Relaxed structures: GeN2

Films of GeN2 with (001) faces were cut to different thicknesses. Each has the bulk's composition, and bare surfaces. The in-plane lattice was held at the bulk's, and all atoms relaxed.

GeN2 (Pa-3), relaxed in N12 (VASP):
{"group": "Pa-3", "cell": {"a": 4.65}, "sites": [["Ge", "4a", 0, 0, 0], ["N", "8c", 0.0891, 0.5891, 0.9109]]}

GeN2 (Pa-3), relaxed in rev-vdW-DF2 (CP2K):
{"group": "Pa-3", "cell": {"a": 4.75}, "sites": [["Ge", "4a", 0, 0, 0], ["N", "8c", 0.0892, 0.5892, 0.9108]]}

The (001) surface of GeN2 (Pa-3), 4.7 Å film, relaxed in HSE06 (our DFT code):
12
Lattice="4.6573 0 0 0 4.6573 0 0 0 16.1722" pbc="T T F"
N 4.213 1.852 6.458
N 2.773 4.18 6.458
Ge 4.538 0.064 7.023
Ge 2.448 2.393 7.023
N 1.899 0.413 7.208
N 0.43 2.741 7.208
N 4.227 0.413 8.964
N 2.759 2.741 8.964
Ge 2.21 0.064 9.15
Ge 0.119 2.393 9.15
N 1.884 1.852 9.714
N 0.444 4.18 9.714

The (001) surface of GeN2 (Pa-3), 4.7 Å film, relaxed in PBEsol (our DFT code):
12
Lattice="4.6843 0 0 0 4.6843 0 0 0 16.1722" pbc="T T F"
N 4.248 1.872 6.437
N 2.779 4.214 6.437
Ge 4.564 0.065 7.009
Ge 2.463 2.407 7.009
N 1.917 0.406 7.199
N 0.426 2.748 7.199
N 4.259 0.406 8.973
N 2.768 2.748 8.973
Ge 2.222 0.065 9.163
Ge 0.12 2.407 9.163
N 1.905 1.872 9.735
N 0.437 4.214 9.735

The (001) surface of GeN2 (Pa-3), 4.7 Å film, relaxed in r2SCAN (our DFT code):
12
Lattice="4.6783 0 0 0 4.6783 0 0 0 16.1722" pbc="T T F"
N 4.232 1.86 6.442
N 2.785 4.199 6.442
Ge 4.56 0.065 7.012
Ge 2.458 2.404 7.012
N 1.907 0.414 7.208
N 0.432 2.753 7.208
N 4.246 0.414 8.964
N 2.771 2.753 8.964
Ge 2.22 0.065 9.161
Ge 0.119 2.404 9.161
N 1.893 1.86 9.73
N 0.446 4.199 9.73

The (001) surface of GeN2 (Pa-3), 4.7 Å film, relaxed in N12 (VASP):
12
Lattice="4.6503 0 0 0 4.6503 0 0 0 16.1722" pbc="T T F"
N 4.209 1.852 6.458
N 2.766 4.177 6.458
Ge 4.529 0.066 7.016
Ge 2.446 2.391 7.016
N 1.899 0.408 7.21
N 0.426 2.733 7.21
N 4.224 0.408 8.962
N 2.752 2.733 8.962
Ge 2.204 0.066 9.156
Ge 0.121 2.391 9.156
N 1.884 1.852 9.714
N 0.441 4.177 9.714

The (001) surface of GeN2 (Pa-3), 4.7 Å film, relaxed in rev-vdW-DF2 (CP2K):
12
Lattice="4.7501 0 0 0 4.7501 0 0 0 16.1722" pbc="T T F"
N 4.315 1.901 6.395
N 2.81 4.276 6.395
Ge 4.629 0.067 6.977
Ge 2.496 2.442 6.977
N 1.944 0.407 7.198
N 0.431 2.782 7.198
N 4.319 0.407 8.974
N 2.806 2.782 8.974
Ge 2.254 0.067 9.196
Ge 0.121 2.442 9.196
N 1.94 1.901 9.777
N 0.435 4.276 9.777

The (001) surface of GeN2 (Pa-3), 7.0 Å film, relaxed in HSE06 (our DFT code):
18
Lattice="4.6573 0 0 0 4.6573 0 0 0 18.5144" pbc="T T F"
N 4.216 1.837 6.464
N 2.77 4.166 6.464
Ge 4.563 0.029 6.98
Ge 2.423 2.358 6.98
N 1.91 0.389 7.233
N 0.419 2.718 7.233
N 4.242 0.413 8.849
N 2.744 2.742 8.849
Ge 2.329 0 9.257
Ge 0 2.329 9.257
N 1.914 1.916 9.666
N 0.415 4.244 9.666
N 4.238 1.939 11.281
N 2.748 4.268 11.281
Ge 2.235 2.299 11.535
Ge 0.094 4.628 11.535
N 1.888 0.492 12.05
N 0.441 2.82 12.05

The (001) surface of GeN2 (Pa-3), 7.0 Å film, relaxed in PBEsol (our DFT code):
18
Lattice="4.6843 0 0 0 4.6843 0 0 0 18.5144" pbc="T T F"
N 4.25 1.856 6.44
N 2.777 4.198 6.44
Ge 4.59 0.027 6.961
Ge 2.436 2.369 6.961
N 1.929 0.381 7.214
N 0.413 2.723 7.214
N 4.272 0.41 8.843
N 2.755 2.752 8.843
Ge 2.342 0 9.257
Ge 0 2.342 9.257
N 1.93 1.932 9.672
N 0.413 4.274 9.672
N 4.271 1.961 11.301
N 2.756 4.303 11.301
Ge 2.248 2.315 11.553
Ge 0.094 4.657 11.553
N 1.908 0.487 12.075
N 0.434 2.829 12.075

The (001) surface of GeN2 (Pa-3), 7.0 Å film, relaxed in r2SCAN (our DFT code):
18
Lattice="4.6783 0 0 0 4.6783 0 0 0 18.5144" pbc="T T F"
N 4.236 1.847 6.443
N 2.782 4.186 6.443
Ge 4.584 0.031 6.966
Ge 2.433 2.37 6.966
N 1.919 0.392 7.226
N 0.42 2.731 7.226
N 4.26 0.416 8.842
N 2.758 2.755 8.842
Ge 2.339 0 9.257
Ge 0 2.339 9.257
N 1.921 1.923 9.672
N 0.418 4.262 9.672
N 4.258 1.947 11.289
N 2.759 4.287 11.289
Ge 2.245 2.308 11.548
Ge 0.094 4.647 11.548
N 1.897 0.492 12.071
N 0.443 2.831 12.071

The (001) surface of GeN2 (Pa-3), 7.0 Å film, relaxed in N12 (VASP):
18
Lattice="4.6503 0 0 0 4.6503 0 0 0 18.5144" pbc="T T F"
N 4.211 1.836 6.467
N 2.764 4.161 6.467
Ge 4.555 0.03 6.976
Ge 2.421 2.355 6.976
N 1.911 0.384 7.229
N 0.415 2.709 7.229
N 4.238 0.41 8.844
N 2.737 2.735 8.844
Ge 2.325 0 9.257
Ge 0 2.325 9.257
N 1.913 1.915 9.67
N 0.412 4.24 9.67
N 4.236 1.941 11.285
N 2.74 4.266 11.285
Ge 2.229 2.295 11.538
Ge 0.096 4.62 11.538
N 1.886 0.489 12.047
N 0.439 2.815 12.047

The (001) surface of GeN2 (Pa-3), 7.0 Å film, relaxed in rev-vdW-DF2 (CP2K):
18
Lattice="4.7501 0 0 0 4.7501 0 0 0 18.5144" pbc="T T F"
N 4.317 1.889 6.381
N 2.808 4.264 6.381
Ge 4.654 0.035 6.922
Ge 2.471 2.41 6.922
N 1.957 0.387 7.197
N 0.419 2.763 7.197
N 4.328 0.418 8.835
N 2.797 2.793 8.835
Ge 2.375 0 9.257
Ge 0 2.375 9.257
N 1.953 1.957 9.68
N 0.422 4.332 9.68
N 4.332 1.988 11.318
N 2.794 4.363 11.318
Ge 2.279 2.34 11.593
Ge 0.096 4.715 11.593
N 1.942 0.486 12.133
N 0.433 2.861 12.133

The (001) surface of GeN2 (Pa-3), 9.4 Å film, relaxed in HSE06 (our DFT code):
24
Lattice="4.6573 0 0 0 4.6573 0 0 0 20.8565" pbc="T T F"
N 4.216 1.846 6.474
N 2.77 4.175 6.474
Ge 4.56 0.041 6.996
Ge 2.426 2.37 6.996
N 1.906 0.402 7.235
N 0.423 2.731 7.235
N 4.239 0.423 8.866
N 2.747 2.751 8.866
Ge 2.309 0.02 9.242
Ge 0.02 2.349 9.242
N 1.92 1.925 9.695
N 0.409 4.253 9.695
N 4.249 1.925 11.162
N 2.737 4.253 11.162
Ge 4.638 0.02 11.614
Ge 2.348 2.349 11.614
N 1.91 0.423 11.991
N 0.418 2.751 11.991
N 4.234 0.402 13.622
N 2.752 2.731 13.622
Ge 2.231 0.041 13.86
Ge 0.097 2.37 13.86
N 1.887 1.846 14.383
N 0.441 4.175 14.383

The (001) surface of GeN2 (Pa-3), 9.4 Å film, relaxed in PBEsol (our DFT code):
24
Lattice="4.6843 0 0 0 4.6843 0 0 0 20.8565" pbc="T T F"
N 4.249 1.866 6.443
N 2.777 4.208 6.443
Ge 4.586 0.041 6.971
Ge 2.44 2.383 6.971
N 1.924 0.396 7.208
N 0.418 2.738 7.208
N 4.267 0.421 8.855
N 2.759 2.763 8.855
Ge 2.323 0.021 9.238
Ge 0.02 2.363 9.238
N 1.935 1.94 9.69
N 0.407 4.282 9.69
N 4.277 1.94 11.166
N 2.749 4.282 11.166
Ge 4.665 0.021 11.618
Ge 2.362 2.363 11.618
N 1.925 0.421 12.001
N 0.417 2.763 12.001
N 4.267 0.396 13.649
N 2.76 2.738 13.649
Ge 2.244 0.041 13.885
Ge 0.098 2.383 13.885
N 1.907 1.866 14.413
N 0.435 4.208 14.413

The (001) surface of GeN2 (Pa-3), 9.4 Å film, relaxed in r2SCAN (our DFT code):
24
Lattice="4.6783 0 0 0 4.6783 0 0 0 20.8565" pbc="T T F"
N 4.235 1.856 6.447
N 2.782 4.195 6.447
Ge 4.581 0.043 6.977
Ge 2.436 2.382 6.977
N 1.915 0.404 7.222
N 0.424 2.743 7.222
N 4.256 0.426 8.854
N 2.761 2.765 8.854
Ge 2.32 0.019 9.239
Ge 0.019 2.358 9.239
N 1.927 1.931 9.694
N 0.412 4.27 9.694
N 4.266 1.931 11.163
N 2.752 4.27 11.163
Ge 4.659 0.019 11.617
Ge 2.358 2.358 11.617
N 1.917 0.426 12.003
N 0.422 2.765 12.003
N 4.254 0.404 13.635
N 2.763 2.743 13.635
Ge 2.242 0.043 13.88
Ge 0.097 2.382 13.88
N 1.896 1.856 14.409
N 0.443 4.195 14.409

The (001) surface of GeN2 (Pa-3), 9.4 Å film, relaxed in N12 (VASP):
24
Lattice="4.6503 0 0 0 4.6503 0 0 0 20.8565" pbc="T T F"
N 4.211 1.846 6.478
N 2.765 4.171 6.478
Ge 4.551 0.042 6.994
Ge 2.424 2.367 6.994
N 1.906 0.398 7.231
N 0.419 2.723 7.231
N 4.234 0.421 8.863
N 2.741 2.746 8.863
Ge 2.307 0.02 9.246
Ge 0.018 2.346 9.246
N 1.918 1.923 9.696
N 0.407 4.248 9.696
N 4.243 1.923 11.161
N 2.732 4.248 11.161
Ge 4.632 0.02 11.61
Ge 2.344 2.346 11.61
N 1.909 0.421 11.994
N 0.416 2.746 11.994
N 4.232 0.398 13.625
N 2.744 2.723 13.625
Ge 2.226 0.042 13.863
Ge 0.099 2.367 13.863
N 1.886 1.846 14.379
N 0.439 4.171 14.379

The (001) surface of GeN2 (Pa-3), 9.4 Å film, relaxed in rev-vdW-DF2 (CP2K):
24
Lattice="4.7501 0 0 0 4.7501 0 0 0 20.8565" pbc="T T F"
N 4.316 1.898 6.368
N 2.809 4.273 6.368
Ge 4.65 0.046 6.914
Ge 2.475 2.421 6.914
N 1.953 0.4 7.174
N 0.423 2.775 7.174
N 4.323 0.427 8.828
N 2.802 2.802 8.828
Ge 2.356 0.018 9.226
Ge 0.019 2.393 9.226
N 1.96 1.962 9.678
N 0.416 4.337 9.678
N 4.335 1.962 11.178
N 2.791 4.337 11.178
Ge 4.731 0.018 11.631
Ge 2.394 2.393 11.631
N 1.948 0.427 12.029
N 0.427 2.802 12.029
N 4.328 0.4 13.683
N 2.798 2.775 13.683
Ge 2.275 0.046 13.943
Ge 0.1 2.421 13.943
N 1.941 1.898 14.488
N 0.434 4.273 14.488

The (001) surface of GeN2 (Pa-3), 11.7 Å film, relaxed in HSE06 (our DFT code):
30
Lattice="4.6573 0 0 0 4.6573 0 0 0 23.1987" pbc="T T F"
N 4.216 1.834 6.481
N 2.77 4.162 6.481
Ge 4.561 0.028 7.001
Ge 2.425 2.357 7.001
N 1.907 0.389 7.243
N 0.422 2.718 7.243
N 4.24 0.41 8.872
N 2.746 2.738 8.872
Ge 2.313 0.006 9.254
Ge 0.016 2.335 9.254
N 1.915 1.91 9.694
N 0.413 4.239 9.694
N 4.245 1.915 11.178
N 2.741 4.244 11.178
Ge 0 0 11.599
Ge 2.329 2.329 11.599
N 1.917 0.414 12.02
N 0.412 2.742 12.02
N 4.244 0.418 13.505
N 2.742 2.747 13.505
Ge 4.642 2.323 13.944
Ge 2.344 4.651 13.944
N 1.911 1.919 14.327
N 0.418 4.248 14.327
N 4.235 1.939 15.956
N 2.751 4.268 15.956
Ge 2.232 2.3 16.197
Ge 0.097 4.629 16.197
N 1.887 0.495 16.718
N 0.442 2.824 16.718

The (001) surface of GeN2 (Pa-3), 11.7 Å film, relaxed in PBEsol (our DFT code):
30
Lattice="4.6843 0 0 0 4.6843 0 0 0 23.1987" pbc="T T F"
N 4.249 1.853 6.442
N 2.777 4.195 6.442
Ge 4.587 0.027 6.97
Ge 2.439 2.369 6.97
N 1.926 0.382 7.209
N 0.417 2.724 7.209
N 4.268 0.407 8.854
N 2.759 2.749 8.854
Ge 2.327 0.005 9.243
Ge 0.015 2.347 9.243
N 1.93 1.923 9.682
N 0.412 4.266 9.682
N 4.272 1.929 11.178
N 2.754 4.271 11.178
Ge 0 0 11.599
Ge 2.342 2.342 11.599
N 1.93 0.413 12.02
N 0.412 2.756 12.02
N 4.272 0.419 13.516
N 2.754 2.761 13.516
Ge 4.669 2.338 13.955
Ge 2.357 4.68 13.955
N 1.926 1.935 14.344
N 0.417 4.278 14.344
N 4.268 1.961 15.989
N 2.759 4.303 15.989
Ge 2.245 2.315 16.229
Ge 0.097 4.658 16.229
N 1.907 0.49 16.756
N 0.435 2.832 16.756

The (001) surface of GeN2 (Pa-3), 11.7 Å film, relaxed in r2SCAN (our DFT code):
30
Lattice="4.6783 0 0 0 4.6783 0 0 0 23.1987" pbc="T T F"
N 4.235 1.844 6.449
N 2.782 4.183 6.449
Ge 4.582 0.03 6.977
Ge 2.436 2.37 6.977
N 1.916 0.392 7.225
N 0.423 2.731 7.225
N 4.257 0.413 8.855
N 2.761 2.752 8.855
Ge 2.324 0.005 9.246
Ge 0.015 2.344 9.246
N 1.922 1.916 9.688
N 0.417 4.256 9.688
N 4.262 1.921 11.174
N 2.756 4.26 11.174
Ge 0 0 11.599
Ge 2.339 2.339 11.599
N 1.923 0.418 12.025
N 0.416 2.757 12.025
N 4.261 0.423 13.511
N 2.756 2.762 13.511
Ge 4.663 2.334 13.953
Ge 2.354 4.673 13.953
N 1.917 1.926 14.344
N 0.422 4.265 14.344
N 4.255 1.948 15.974
N 2.762 4.287 15.974
Ge 2.243 2.309 16.222
Ge 0.097 4.648 16.222
N 1.896 0.495 16.75
N 0.443 2.834 16.75

The (001) surface of GeN2 (Pa-3), 11.7 Å film, relaxed in N12 (VASP):
30
Lattice="4.6503 0 0 0 4.6503 0 0 0 23.1987" pbc="T T F"
N 4.211 1.832 6.486
N 2.765 4.157 6.486
Ge 4.552 0.028 7.001
Ge 2.423 2.353 7.001
N 1.907 0.383 7.241
N 0.418 2.709 7.241
N 4.234 0.406 8.87
N 2.741 2.731 8.87
Ge 2.311 0.004 9.259
Ge 0.015 2.329 9.259
N 1.913 1.907 9.697
N 0.412 4.232 9.697
N 4.239 1.912 11.179
N 2.737 4.237 11.179
Ge 0 0 11.599
Ge 2.325 2.325 11.599
N 1.914 0.413 12.02
N 0.411 2.738 12.02
N 4.239 0.419 13.502
N 2.737 2.744 13.502
Ge 4.636 2.321 13.94
Ge 2.34 4.646 13.94
N 1.909 1.919 14.328
N 0.416 4.245 14.328
N 4.233 1.942 15.958
N 2.743 4.267 15.958
Ge 2.227 2.297 16.198
Ge 0.098 4.622 16.198
N 1.886 0.493 16.713
N 0.439 2.819 16.713

The (001) surface of GeN2 (Pa-3), 11.7 Å film, relaxed in rev-vdW-DF2 (CP2K):
30
Lattice="4.7501 0 0 0 4.7501 0 0 0 23.1987" pbc="T T F"
N 4.316 1.885 6.351
N 2.809 4.26 6.351
Ge 4.651 0.033 6.896
Ge 2.474 2.408 6.896
N 1.953 0.386 7.159
N 0.422 2.761 7.159
N 4.324 0.414 8.81
N 2.801 2.789 8.81
Ge 2.36 0.004 9.213
Ge 0.015 2.379 9.213
N 1.955 1.948 9.655
N 0.42 4.323 9.655
N 4.329 1.953 11.171
N 2.796 4.328 11.171
Ge 0 0 11.599
Ge 2.375 2.375 11.599
N 1.954 0.422 12.028
N 0.421 2.798 12.028
N 4.33 0.427 13.544
N 2.795 2.802 13.544
Ge 4.735 2.371 13.986
Ge 2.39 4.746 13.986
N 1.949 1.961 14.388
N 0.426 4.336 14.388
N 4.328 1.989 16.04
N 2.797 4.364 16.04
Ge 2.276 2.342 16.303
Ge 0.099 4.717 16.303
N 1.941 0.491 16.848
N 0.434 2.866 16.848
